HfV5C3N3 (P3m1)

This crystal was derived from HfNb5C3N3 (P3m1; itself made from NbN by substitution) by replacing Nb by V.

Method
The DFT code relaxed the cell in r2SCAN, with the DFT code's soft PAW datasets, plane waves to 500 eV, Gaussian smearing of 0.1 eV. A copy was also relaxed with PBEsol.

Computing times, on virtual CPUs of a shared AMD EPYC server
Method | k-points | One run
r2SCAN | 11×11×2 | 44 s on 1 CPU
PBEsol | 11×11×2 | 32 s on 1 CPU
r2SCAN+SOC | 11×11×2 | 1.9 min on 1 CPU
HSE06 | 10×10×2 | 80 s on 4 CPUs
HSE03+SOC | 10×10×2 | 3.1 min on 12 CPUs
PBEsol+DMFT (w2dynamics) | 16×16×2 | not given
One run is the wall time to compute the 12-atom cell from scratch, at fixed geometry with those k-points, plus any analysis of its bands, orbitals and charges, which differs between methods. DMFT's k-points and times are for primitive cells, which can have fewer atoms, and one run covers its bands and all the iterations of its loop.

The formation energy's elemental references include diamond-cubic C. The resistivity is only the part that phonons cause in a perfect, ordered crystal, by the Boltzmann equation with harmonic phonons and no thermal expansion. In tests, half of 74 compounds measured 1.1 to 2 times r2SCAN's value, or 1.2 to 2.1 times PBEsol's, in part from their defects. A quarter measured more, carbides often several times as much, and a few about a third less than was computed. Spin-orbit coupling is left out, and can matter with Hf: in tests with Ta, W, Re, Ir and Pt, leaving it out put the resistivity 4 to 36% low. With a mean free path under about 3 nm a real metal's resistivity begins to saturate. That is left out, and may be why PBEsol puts titanium's and vanadium's about 25% high. Vanadium's is 60% high in r2SCAN, which makes its coupling too strong. The mean over directions is the inverse of the mean conductivity, and is near a polycrystal's value.

Structure
Trigonal, P3m1 (No. 156), with a = 2.892 Å, c = 15.375 Å
C 1b (1/3, 2/3, 0.1733), 1b (1/3, 2/3, 0.0151), 1b (1/3, 2/3, 0.8203)
N 1b (1/3, 2/3, 0.4975), 1b (1/3, 2/3, 0.3352), 1b (1/3, 2/3, 0.6593)
V 1a (0, 0, 0.2482), 1c (2/3, 1/3, 0.0902), 1a (0, 0, 0.5803), 1c (2/3, 1/3, 0.4147), 1c (2/3, 1/3, 0.7472)
Hf 1a (0, 0, 0.9185)

Properties
Formation energy (eV/atom): r2SCAN gives −0.818, PBEsol gives −0.802
Volume per atom (Å³): r2SCAN gives 9.28, PBEsol gives 9.10
Resistivity from phonons at 300 K (mean over directions), in μΩ cm: PBEsol gives 78.6
Bulk modulus (GPa): PBEsol gives 307

It has no band gap in r2SCAN, and the states at the Fermi level are mainly V d. It has none in HSE06 or HSE03+SOC either. Dynamical mean-field theory (PBEsol+DMFT in w2dynamics; U = 5.8 eV and J = 0.64 eV on V d; a static U of 6 eV on N p) describes the paramagnet at 600 K. Such results depend on U and J, and some true Mott insulators stay metals. The paramagnet is a Fermi liquid. It has a mass enhancement of 1.2 and no large unscreened d moment.

Stability
At 0 K, r2SCAN finds no imaginary vibration in a supercell of 600 atoms.